Relaxed structures: MoCoSi

Films of MoCoSi with (100) faces were cut to different thicknesses. Each has the bulk's composition, and bare surfaces. Indices refer to the conventional cell of the ordered crystal (Pnma). The in-plane lattice was held at the bulk's, and all atoms relaxed.

The (100) surface of MoCoSi (Pnma), 6.0 Å film, relaxed in PBE (VASP):
12
Lattice="3.6255 0 0 0 6.9173 0 0 0 18.7607" pbc="T T F"
Si 0.906 5.476 6.44
Co 2.719 6.791 6.762
Mo 0.906 2.836 8.084
Mo 2.719 4.786 8.126
Co 0.906 6.645 8.578
Si 2.719 1.134 8.713
Si 0.906 4.593 10.047
Co 2.719 3.187 10.182
Mo 0.906 1.328 10.635
Mo 2.719 6.295 10.676
Co 0.906 3.332 11.999
Si 2.719 2.018 12.321

The (100) surface of MoCoSi (Pnma), 9.1 Å film, relaxed in PBE (VASP):
18
Lattice="3.6255 0 0 0 6.9173 0 0 0 21.7819" pbc="T T F"
Si 0.906 5.992 6.529
Co 2.719 0.268 7.006
Mo 2.719 4.562 7.765
Mo 0.906 2.318 8.066
Co 0.906 6.478 8.779
Si 2.719 0.863 9.176
Si 0.906 4.33 9.556
Co 2.719 3.012 10.006
Mo 2.719 5.744 10.757
Mo 0.906 1.173 11.025
Co 0.906 3.905 11.776
Si 2.719 2.587 12.226
Si 0.906 6.054 12.606
Co 2.719 0.439 13.003
Mo 2.719 4.599 13.716
Mo 0.906 2.355 14.017
Co 0.906 6.65 14.776
Si 2.719 0.925 15.253

The (100) surface of MoCoSi (Pnma), 12.1 Å film, relaxed in PBE (VASP):
24
Lattice="3.6255 0 0 0 6.9173 0 0 0 24.8032" pbc="T T F"
Si 0.906 6.005 6.522
Co 2.719 0.28 6.995
Mo 2.719 4.589 7.77
Mo 0.906 2.35 8.062
Co 0.906 6.505 8.774
Si 2.719 0.899 9.163
Si 0.906 4.34 9.561
Co 2.719 3.045 10.026
Mo 2.719 5.769 10.721
Mo 0.906 1.203 11.019
Co 0.906 3.899 11.794
Si 2.719 2.618 12.257
Si 0.906 6.076 12.546
Co 2.719 0.441 13.009
Mo 2.719 4.661 13.784
Mo 0.906 2.311 14.082
Co 0.906 6.504 14.777
Si 2.719 0.882 15.242
Si 0.906 4.358 15.64
Co 2.719 3.047 16.029
Mo 2.719 5.808 16.742
Mo 0.906 1.131 17.034
Co 0.906 3.739 17.808
Si 2.719 2.547 18.281
